Relaxed structures: Cd3Hg2Se4Te

In Cd3Hg2Se4Te, a fraction x of the Hg atoms was replaced by Zn. Every composition used one cell of 10 atoms with 2 of these sites, and the atoms and the lattice relaxed.

Cd3Hg2Se4Te (Cm), relaxed in PBEsol:
{"group": "Cm", "cell": {"a": 22.715, "b": 4.378, "c": 6.163, "beta": 105.74}, "sites": [["Cd", "2a", 0.2064, 0, 0.2123], ["Cd", "2a", 0.401, 0, 0.4093], ["Cd", "2a", 0.4936, 0.5, 0.9992], ["Hg", "2a", 0.0996, 0.5, 0.5745], ["Hg", "2a", 0.2991, 0.5, 0.8072], ["Se", "2a", 0.2028, 0.5, 0.4488], ["Se", "2a", 0.3033, 0, 0.0566], ["Se", "2a", 0.3976, 0.5, 0.6461], ["Se", "2a", 0.4965, 0, 0.2425], ["Te", "2a", 0.1001, 0, 0.8535]]}

Cd3ZnHgSe4Te (Cm), relaxed in PBEsol:
{"group": "Cm", "cell": {"a": 22.26, "b": 4.31, "c": 6.101, "beta": 105.89}, "sites": [["Cd", "2a", 0.2018, 0, 0.2062], ["Cd", "2a", 0.4043, 0, 0.4155], ["Cd", "2a", 0.4983, 0.5, 0.0034], ["Hg", "2a", 0.2955, 0.5, 0.8058], ["Se", "2a", 0.0037, 0.5, 0.2588], ["Se", "2a", 0.1956, 0.5, 0.4494], ["Se", "2a", 0.3031, 0, 0.0652], ["Se", "2a", 0.3979, 0.5, 0.6558], ["Te", "2a", 0.1001, 0, 0.8177], ["Zn", "2a", 0.0997, 0.5, 0.5722]]}

Cd3Zn2Se4Te (Cm), relaxed in r2SCAN:
{"group": "Cm", "cell": {"a": 22.05, "b": 4.258, "c": 6.066, "beta": 105.84}, "sites": [["Cd", "2a", 0.2065, 0, 0.2006], ["Cd", "2a", 0.3992, 0, 0.3931], ["Cd", "2a", 0.4949, 0.5, 0.9887], ["Se", "2a", 0.0034, 0.5, 0.7391], ["Se", "2a", 0.2027, 0.5, 0.9344], ["Se", "2a", 0.3023, 0, 0.578], ["Se", "2a", 0.3907, 0.5, 0.1254], ["Te", "2a", 0.1003, 0, 0.3726], ["Zn", "2a", 0.1028, 0.5, 0.6273], ["Zn", "2a", 0.2972, 0.5, 0.7908]]}

Cd3Zn2Se4Te (Cm), relaxed in PBEsol:
{"group": "Cm", "cell": {"a": 21.887, "b": 4.227, "c": 6.013, "beta": 105.83}, "sites": [["Cd", "2a", 0.0051, 0, 0.0111], ["Cd", "2a", 0.1008, 0.5, 0.6072], ["Cd", "2a", 0.2936, 0.5, 0.7991], ["Se", "2a", 0.1092, 0, 0.8744], ["Se", "2a", 0.1976, 0.5, 0.4226], ["Se", "2a", 0.2972, 0, 0.0647], ["Se", "2a", 0.4967, 0, 0.2607], ["Te", "2a", 0.3997, 0.5, 0.6277], ["Zn", "2a", 0.2028, 0, 0.2099], ["Zn", "2a", 0.3972, 0, 0.3724]]}
